Relaxed structures: CsAuC2

In CsAuC2, a fraction x of the Cs atoms was replaced by K. Every composition used one cell of 12 atoms with 3 of these sites, and the atoms and the lattice relaxed.

CsAuC2 (C2/m), relaxed in r2SCAN (VASP):
{"group": "C2/m", "cell": {"a": 6.771, "b": 6.772, "c": 5.193, "beta": 90.02}, "sites": [["Au", "2d", 0, 0.5, 0.5], ["C", "4i", 0, 0.5, 0.8805], ["Cs", "2a", 0, 0, 0]]}

CsAuC2 (started in C2/m), relaxed in PBEsol (VASP) (doubtful: it relaxed to a cell whose proportions differ from the given one's by over 8%):
{"group": "P4/mmm", "cell": {"a": 4.73, "c": 5.179}, "sites": [["Au", "1d", 0.5, 0.5, 0.5], ["C", "2h", 0.5, 0.5, 0.1206], ["Cs", "1a", 0, 0, 0]]}

CsAuC2 (C2/m), relaxed in GAM (VASP):
{"group": "C2/m", "cell": {"a": 6.893, "b": 6.893, "c": 5.214, "beta": 90.05}, "sites": [["Au", "2d", 0, 0.5, 0.5], ["C", "4i", 0, 0.5, 0.12], ["Cs", "2a", 0, 0, 0]]}

CsAuC2 (started in C2/m), relaxed in HSE06 (VASP):
{"group": "Cmmm", "cell": {"a": 6.846, "b": 6.848, "c": 5.208}, "sites": [["Au", "2c", 0, 0.5, 0.5], ["C", "4l", 0, 0.5, 0.1187], ["Cs", "2a", 0, 0, 0]]}

Cs2KAu3C6 (C2/m), relaxed in PBEsol (VASP) (doubtful: it relaxed to a cell whose proportions differ from the given one's by over 8%):
{"group": "C2/m", "cell": {"a": 12.128, "b": 6.516, "c": 8.309, "beta": 96.93}, "sites": [["Au", "2c", 0, 0, 0.5], ["Au", "4i", 0.1752, 0.5, 0.8501], ["C", "4i", 0.0424, 0.5, 0.9642], ["C", "4i", 0.1166, 0, 0.355], ["C", "4i", 0.1949, 0, 0.2703], ["Cs", "4i", 0.1707, 0.5, 0.3382], ["K", "2a", 0, 0, 0]]}

Cs2KAu3C6 (C2/m), relaxed in GAM (VASP):
{"group": "C2/m", "cell": {"a": 12.257, "b": 6.722, "c": 8.5, "beta": 95.88}, "sites": [["Au", "2c", 0, 0, 0.5], ["Au", "4i", 0.1744, 0.5, 0.8484], ["C", "4i", 0.0419, 0.5, 0.9637], ["C", "4i", 0.1169, 0, 0.3553], ["C", "4i", 0.1952, 0, 0.2717], ["Cs", "4i", 0.1685, 0.5, 0.3379], ["K", "2a", 0, 0, 0]]}

Cs2KAu3C6 (C2/m), relaxed in HSE06 (VASP):
{"group": "C2/m", "cell": {"a": 12.232, "b": 6.674, "c": 8.455, "beta": 96.14}, "sites": [["Au", "2c", 0, 0, 0.5], ["Au", "4i", 0.1743, 0.5, 0.8482], ["C", "4i", 0.0415, 0.5, 0.9641], ["C", "4i", 0.1177, 0, 0.3554], ["C", "4i", 0.1951, 0, 0.2726], ["Cs", "4i", 0.1692, 0.5, 0.3371], ["K", "2a", 0, 0, 0]]}

CsK2Au3C6 (C2/m), relaxed in PBEsol (VASP) (doubtful: it relaxed to a cell whose proportions differ from the given one's by over 8%):
{"group": "C2/m", "cell": {"a": 11.961, "b": 6.317, "c": 8.169, "beta": 99.1}, "sites": [["Au", "2a", 0, 0, 0], ["Au", "4i", 0.1589, 0.5, 0.3185], ["C", "4i", 0.0381, 0.5, 0.4558], ["C", "4i", 0.1342, 0, 0.8889], ["C", "4i", 0.2168, 0, 0.8127], ["Cs", "2c", 0, 0, 0.5], ["K", "4i", 0.1634, 0.5, 0.8331]]}

CsK2Au3C6 (C2/m), relaxed in GAM (VASP):
{"group": "C2/m", "cell": {"a": 12.12, "b": 6.503, "c": 8.317, "beta": 97.99}, "sites": [["Au", "2a", 0, 0, 0], ["Au", "4i", 0.1596, 0.5, 0.3195], ["C", "4i", 0.0381, 0.5, 0.4564], ["C", "4i", 0.1344, 0, 0.8889], ["C", "4i", 0.2164, 0, 0.8125], ["Cs", "2c", 0, 0, 0.5], ["K", "4i", 0.1649, 0.5, 0.8334]]}

KAuC2 (C2/m), relaxed in r2SCAN (VASP):
{"group": "C2/m", "cell": {"a": 6.013, "b": 6.013, "c": 5.194, "beta": 90.01}, "sites": [["Au", "2d", 0, 0.5, 0.5], ["C", "4i", 0, 0.5, 0.1195], ["K", "2a", 0, 0, 0]]}

KAuC2 (C2/m), relaxed in PBEsol (VASP) (doubtful: it relaxed to a cell whose proportions differ from the given one's by over 8%):
{"group": "C2/m", "cell": {"a": 5.982, "b": 5.982, "c": 5.178, "beta": 90.01}, "sites": [["Au", "2d", 0, 0.5, 0.5], ["C", "4i", 0, 0.5, 0.1205], ["K", "2a", 0, 0, 0]]}

KAuC2 (C2/m), relaxed in GAM (VASP):
{"group": "C2/m", "cell": {"a": 6.143, "b": 6.142, "c": 5.215, "beta": 90.01}, "sites": [["Au", "2d", 0, 0.5, 0.5], ["C", "4i", 0, 0.5, 0.1199], ["K", "2a", 0, 0, 0]]}
